Crystal record: TiTaSiGe (Pmn21)

The starting structure is that of TiSi (Pmm2), with 1/2 of the Si replaced by Ge and 1/2 of the Ti replaced by Ta in one ordered arrangement.

We optimised the atoms and lattice with plane-wave PBE in GPAW, keeping the symmetry. For comparison we relaxed it with the machine-learned potential PET-OMat-S.

Computing times, on virtual CPUs of a shared server
Method | k-points | One run
PBE (GPAW) | 9×12×5 | 99 s on 6 CPUs
PET-OMat-S | n/a | under 1 s on 1 CPU
One run is the wall time to compute the 8-atom cell from scratch, at fixed geometry with those k-points, plus any analysis of its bands, orbitals and charges, which differs between methods.

The density of states is a broadened average over interpolated bands, and can be 20% or more from the value at the Fermi level itself.

The crystal is orthorhombic (Pmn21). Its primitive cell in POSCAR format:
TiTaSiGe
1.0
4.774 0 0.0002
0 3.489 0
-0.0003 0 7.7789
Si Ti Ge Ta
2 2 2 2
Direct
0.3739 0 0.245
0.8739 0.5 0.755
0.4894 0.5 0.0169
0.9894 0 0.9831
0.4344 0 0.7561
0.9344 0.5 0.2439
0.9993 0 0.5168
0.4993 0.5 0.4832

Property | Method and value
Formation energy (eV/atom) | PBE gives −0.329, PET-OMat-S gives −0.330
Volume per atom (Å³) | PBE gives 16.20, PET-OMat-S gives 16.25
Bulk modulus (GPa) | PET-OMat-S gives 140
Density of states at E_F (states/eV per atom) | PBE gives 0.63

It has no band gap in PBE, and the states at the Fermi level are mainly Ti d and Ta d.

At 0 K, PET-OMat-S finds no imaginary vibration in a supercell of 64 atoms.